Crystal record: Hf2TiCo3Ge2Si (Pm)

This crystal was modelled from Ti3Co3Ge2Si (P-6; itself made from TiCoGe by substitution) by replacing 66.7% of the Ti by Hf in an ordered pattern.

How was it computed?
PBEsol: plane-wave DFT, gave the structure
MACE-MPA-0: machine-learned potential, relaxed for itself

Computing times, on virtual CPUs of a shared Intel Xeon (Granite Rapids) server
Method | k-points | One run
PBEsol | 6×6×8 | 95 s on 16 CPUs
MACE-MPA-0 | n/a | under 1 s on 1 CPU
One run is the wall time to compute the 9-atom cell from scratch, at fixed geometry with those k-points, plus any analysis of its bands, orbitals and charges, which differs between methods.

The density of states is a broadened average over interpolated bands, and can be 20% or more from the value at the Fermi level itself. In a related crystal, the spin moment per atom still moved on a denser k-mesh. The spins were started parallel, and another order may lie lower.

Where are the atoms?
The crystal is monoclinic (Pm). Its primitive cell in POSCAR format:
Hf2TiCo3Ge2Si
1.0
3.1261 -5.3033 0
-6.2444 0.0044 0
0 0 -3.8018
Si Ti Hf Co Ge
1 1 2 3 2
Direct
0.679 0.3352 0
0.9939 0.4293 0.5
0.5745 0.5657 0.5
0.4311 0.0003 0.5
0.9913 0.7565 0
0.2504 0.2374 0
0.7597 0.0063 0
0.3196 0.6546 0
0.0004 0.0148 0.5

What does the calculation predict?
Formation energy (eV/atom): PBEsol gives −0.743, MACE-MPA-0 gives −0.684
Spin moment per atom (μB): PBEsol gives 0.04
Volume per atom (Å³): PBEsol gives 13.98, MACE-MPA-0 gives 14.54
Bulk modulus (GPa): MACE-MPA-0 gives 174
Density of states within 0.4 eV of E_F (states/eV per atom): PBEsol gives 0.68

It has no band gap in PBEsol.

What is known of its stability?
At 0 K, MACE-MPA-0 finds no imaginary vibration in a supercell of 72 atoms.